Computed properties of VCoGe (F-43m)

This crystal was modelled from VCoGe (F-43m) by rearranging the V and Ge atoms into a pattern of space group P4/nmm, then relaxing it anew from a structure of space group F-43m.

How was it computed?
We optimised the atoms and lattice with plane-wave PBEsol in Quantum ESPRESSO, keeping the symmetry. We then ran the hybrid HSE06 (VASP) on the result. For comparison we relaxed it with the machine-learned potential PET-OMat-S and r2SCAN (VASP).

Computing times, on virtual CPUs of a shared AMD EPYC server
Method | k-points | One run
PBEsol (Quantum ESPRESSO) | 9×9×9 | 35 s on 1 CPU
r2SCAN (VASP) | 9×9×9 | not given
rMS-RPBEl (VASP) | 9×9×9 | not given
HSE06 (VASP) | 5×5×5 | not given
RPA@r2SCAN (VASP) | n/a | not given
PET-OMat-S | n/a | under 1 s on 1 CPU
One run is the wall time to compute the 3-atom cell from scratch, at fixed geometry with those k-points, plus any analysis of its bands, orbitals and charges, which differs between methods. The RPA's time for a cell covers about twenty starts of its program, on the primitive cell and several k-meshes, which count as one run.

The properties listed below are for a state with no moment on Co.

Where are the atoms?
{"space_group": "F-43m (No. 216)", "abc_angstrom": [5.445, 5.445, 5.445], "angles": [90, 90, 90], "sites": [["V", "4a", 0, 0, 0], ["Co", "4c", 0.25, 0.25, 0.25], ["Ge", "4b", 0, 0, 0.5]]}

What is known of its stability?
At 0 K, PBEsol finds no imaginary vibration at the zone centre. The RPA's numerical error is about 5 meV per atom in a crystal with a clear gap and 15 in one without, or at times three times that, so it doesn't resolve smaller differences. Its formation energies count from magnetic elements whose own energies can be 0.1 to 0.2 eV per atom off. In RPA@r2SCAN (VASP), at the PBEsol geometry and so with some strain energy, this crystal's formation energy from the elements is −0.350 eV/atom, and another structure, of space group P63mc, lies 58 meV/atom higher.

What does the calculation predict?
Property | PBEsol | HSE06 | PET-OMat-S | r2SCAN
Band gap (eV) | 0.68 | 1.64 | n/a | 0.93
Formation energy (eV/atom) | −0.437 | n/a | −0.384 | −0.396
Volume per atom (Å³) | 13.46 | n/a | 13.98 | 13.63
Bulk modulus (GPa) | 196 | n/a | 164 | 193
Harmonic-mean electron mass (m_e) | 0.380 | n/a | n/a | 0.433
Harmonic-mean hole mass (m_e) | n/a | n/a | n/a | 1.39
Shear modulus (GPa) | 96 | n/a | 75 | 100
Debye temperature from elasticity (K) | 498 | n/a | 444 | 510
Highest TO phonon at Γ (cm⁻¹) | 302 | n/a | 282 | 302

In PBEsol the gap is indirect; the valence edge is mainly Co d and V d; the conduction edge is mainly V d.